Crystal record: ScTi (P-6m2)

ScTi was built from Ti (P63/mmc) by making a 1 + 1 superlattice of Ti and Sc (0001) planes.

Method
We optimised the atoms and lattice with plane-wave PBEsol in our DFT code, keeping the symmetry. For comparison we relaxed it with the machine-learned potential SevenNet-l3i5.

Computing times, on virtual CPUs of a shared AMD EPYC server
Method | k-points | One run
PBEsol (our DFT code) | 16×16×9 | 18 s on 1 CPU
r2SCAN (our DFT code) | 16×16×9 | 31 s on 1 CPU
HSE06 (our DFT code) | 13×13×7 | 32 s on 4 CPUs
SevenNet-l3i5 | n/a | under 1 s on 1 CPU
PBEsol+DMFT (w2dynamics) | 16×16×10 | not given
One run is the wall time to compute the 2-atom cell from scratch, at fixed geometry with those k-points, plus any analysis of its bands, orbitals and charges, which differs between methods. DMFT's k-points and times are for primitive cells, which can have fewer atoms, and one run covers its bands and all the iterations of its loop.

The plasma energy is the unscreened one, from the bands' slopes on the Fermi surface, which was sampled on a fine grid of its own, and not on the k-mesh. It is not the plasmon's energy, which is shifted by transitions between bands. Among metals that have been measured, Drude fits to optical data mostly come within 10% of such values for simple and noble metals. They are up to about 40% lower for transition metals and their compounds, and lower still for strongly correlated ones. The mean over directions is a root mean square. The product ρλ of resistivity and mean free path follows from the Fermi surface alone, which was sampled on a fine grid of its own, and not on the k-mesh. It assumes one mean free path λ for all electrons, and gives neither ρ nor λ by itself. The smaller it is, the less resistivity a thin film's or wire's surfaces add. As a guide to real films it is rough: among metals that have been measured, fits to resistivity against thickness match it for some, and are larger for most, at times tenfold. The mean over directions is a harmonic one.

Properties
Formation energy (eV/atom): PBEsol gives 0.101, SevenNet-l3i5 gives 0.088
Volume per atom (Å³): PBEsol gives 19.71, SevenNet-l3i5 gives 20.53
Drude plasma energy (mean over directions), in eV: PBEsol gives 3.46
Resistivity times mean free path, ρλ (mean over directions), in 10⁻¹⁶ Ω m²: PBEsol gives 10.8

It has no band gap in PBEsol, and the states at the Fermi level are mainly Ti d and Sc d. It has none in HSE06 either. Dynamical mean-field theory (PBEsol+DMFT in w2dynamics; U = 3.7 eV and J = 0.57 eV on Ti d) describes the paramagnet at 600 K. Such results depend on U and J. The paramagnet is a Fermi liquid. It has a mass enhancement of 1.1 and no large unscreened d moment.

Stability
At 0 K, PBEsol finds an imaginary vibration in a supercell of 432 atoms, which may only come from too few k-points, though PBEsol in the program VASP finds no imaginary vibration at the zone centre. In PBEsol it is unstable against its elements.

Structure
The crystal is hexagonal, P-6m2 (No. 187), with a = 3.081 Å, c = 4.795 Å. Its sites are Sc 1c (1/3, 2/3, 0); Ti 1f (2/3, 1/3, 1/2).